Relaxed structures: Fe2Co3Cu3

The amount of Ni in Fe2Co3Cu3 was varied, by putting it in place of one Co atom (next to 4 Co, 4 Cu and 4 Fe) in cells of 32 and 16 atoms. In each cell the atoms and the lattice relaxed.

Ni substituting for Co (next to 4 Co, 4 Cu and 4 Fe) in Fe2Co3Cu3 (P-4m2), 8.33% Ni, spin-polarized, relaxed in PBEsol (VASP):
{"group": "I-4m2", "cell": {"a": 7.11, "c": 13.875}, "sites": [["Co", "2b", 0, 0, 0.5], ["Co", "4f", 0, 0.5, 0.5001], ["Co", "8i", 0, 0.2504, 0.6218], ["Co", "8i", 0, 0.2507, 0.1225], ["Cu", "2c", 0, 0.5, 0.25], ["Cu", "2d", 0, 0.5, 0.75], ["Cu", "4e", 0, 0, 0.2499], ["Cu", "8i", 0, 0.2488, 0.8756], ["Cu", "8i", 0, 0.2498, 0.3749], ["Fe", "8g", 0.2489, 0.2489, 0.5], ["Fe", "8h", 0.2499, 0.2501, 0.75], ["Ni", "2a", 0, 0, 0]]}

Ni substituting for Co (next to 4 Co, 4 Cu and 4 Fe) in Fe2Co3Cu3 (P-4m2), 16.7% Ni, spin-polarized, relaxed in PBEsol (VASP):
{"group": "I-42m", "cell": {"a": 5.027, "c": 13.879}, "sites": [["Co", "2b", 0, 0, 0.5], ["Co", "8i", 0.2486, 0.2486, 0.6225], ["Cu", "4e", 0, 0, 0.2498], ["Cu", "8i", 0.2486, 0.2486, 0.8754], ["Fe", "4c", 0, 0.5, 0], ["Fe", "4d", 0, 0.5, 0.25], ["Ni", "2a", 0, 0, 0]]}
